Relaxed structures: Y5SnSi2

One point defect at a time was put into Y5SnSi2: Si vacancy; Sn vacancy. The perfect cell has 32 atoms. Its lattice was held, and the atoms relaxed.

Y5SnSi2 (I4/mcm), relaxed in r2SCAN (VASP):
{"group": "I4/mcm", "cell": {"a": 7.857, "c": 13.524}, "sites": [["Si", "8h", 0.1461, 0.3539, 0], ["Sn", "4a", 0, 0, 0.25], ["Y", "4c", 0, 0, 0], ["Y", "16l", 0.157, 0.343, 0.3605]]}

Y5SnSi2 (started in I4/mcm), relaxed in PBEsol (VASP) (doubtful: it relaxed to a cell whose proportions differ from the given one's by over 8%):
{"group": "Fmmm", "cell": {"a": 10.799, "b": 10.799, "c": 13.632}, "sites": [["Si", "8g", 0.1317, 0, 0], ["Si", "8h", 0, 0.1313, 0.5], ["Sn", "8f", 0.25, 0.25, 0.25], ["Y", "8e", 0.25, 0.25, 0], ["Y", "16m", 0, 0.1657, 0.1401], ["Y", "16n", 0.1656, 0, 0.3597]]}

A neutral Si vacancy in Y5SnSi2 (I4/mcm), 32-atom cell, relaxed in r2SCAN (VASP):
{"group": "Amm2", "cell": {"a": 11.111, "b": 13.524, "c": 11.111}, "sites": [["Si", "2a", 0, 0, 0.104], ["Si", "2a", 0, 0, 0.3951], ["Si", "2b", 0.5, 0, 0.8937], ["Si", "4c", 0.1508, 0, 0.7476], ["Si", "4c", 0.3545, 0, 0.251], ["Sn", "8f", 0.2494, 0.2494, 0.4993], ["Y", "4c", 0.2481, 0, 0.4977], ["Y", "4c", 0.2497, 0, 0.001], ["Y", "4d", 0, 0.1375, 0.9047], ["Y", "4d", 0, 0.1392, 0.5922], ["Y", "4e", 0.5, 0.1414, 0.4023], ["Y", "4e", 0.5, 0.142, 0.0929], ["Y", "8f", 0.1573, 0.14, 0.2498], ["Y", "8f", 0.3451, 0.1413, 0.7534]]}

A neutral Si vacancy in Y5SnSi2 (I4/mcm), 32-atom cell, relaxed in PBEsol (VASP) (doubtful: it relaxed to a cell whose proportions differ from the given one's by over 8%):
{"group": "Amm2", "cell": {"a": 10.799, "b": 13.632, "c": 10.799}, "sites": [["Si", "2a", 0, 0, 0.1222], ["Si", "2a", 0, 0, 0.3805], ["Si", "2b", 0.5, 0, 0.8915], ["Si", "4c", 0.1381, 0, 0.7473], ["Si", "4c", 0.3708, 0, 0.2507], ["Sn", "8f", 0.2486, 0.2498, 0.5], ["Y", "4c", 0.2497, 0, 0.0018], ["Y", "4c", 0.2545, 0, 0.4983], ["Y", "4d", 0, 0.1374, 0.9141], ["Y", "4d", 0, 0.1388, 0.5831], ["Y", "4e", 0.5, 0.1448, 0.0888], ["Y", "4e", 0.5, 0.1501, 0.3998], ["Y", "8f", 0.166, 0.1419, 0.2514], ["Y", "8f", 0.3407, 0.1383, 0.7535]]}

A neutral Sn vacancy in Y5SnSi2 (I4/mcm), 32-atom cell, relaxed in r2SCAN (VASP):
{"group": "C222", "cell": {"a": 11.111, "b": 13.524, "c": 11.111}, "sites": [["Si", "4k", 0.25, 0.25, 0.1006], ["Si", "4k", 0.25, 0.25, 0.3982], ["Si", "8l", 0.1013, 0.2478, 0.7521], ["Sn", "2b", 0, 0.5, 0], ["Sn", "2c", 0, 0.5, 0.5], ["Sn", "2d", 0, 0, 0.5], ["Y", "4g", 0, 0.2371, 0], ["Y", "4h", 0, 0.2534, 0.5], ["Y", "8l", 0.0927, 0.389, 0.2472], ["Y", "8l", 0.0972, 0.1106, 0.2572], ["Y", "8l", 0.2402, 0.3894, 0.9056], ["Y", "8l", 0.2499, 0.1108, 0.5954]]}

A neutral Sn vacancy in Y5SnSi2 (I4/mcm), 32-atom cell, relaxed in PBEsol (VASP) (doubtful: it relaxed to a cell whose proportions differ from the given one's by over 8%):
{"group": "C222", "cell": {"a": 10.799, "b": 13.632, "c": 10.799}, "sites": [["Si", "4k", 0.25, 0.25, 0.1153], ["Si", "4k", 0.25, 0.25, 0.3844], ["Si", "8l", 0.1174, 0.2517, 0.7523], ["Sn", "2b", 0, 0.5, 0], ["Sn", "2c", 0, 0.5, 0.5], ["Sn", "2d", 0, 0, 0.5], ["Y", "4g", 0, 0.2572, 0], ["Y", "4h", 0, 0.252, 0.5], ["Y", "8l", 0.0842, 0.1113, 0.251], ["Y", "8l", 0.088, 0.391, 0.2495], ["Y", "8l", 0.2482, 0.1087, 0.9156], ["Y", "8l", 0.2482, 0.1097, 0.588]]}
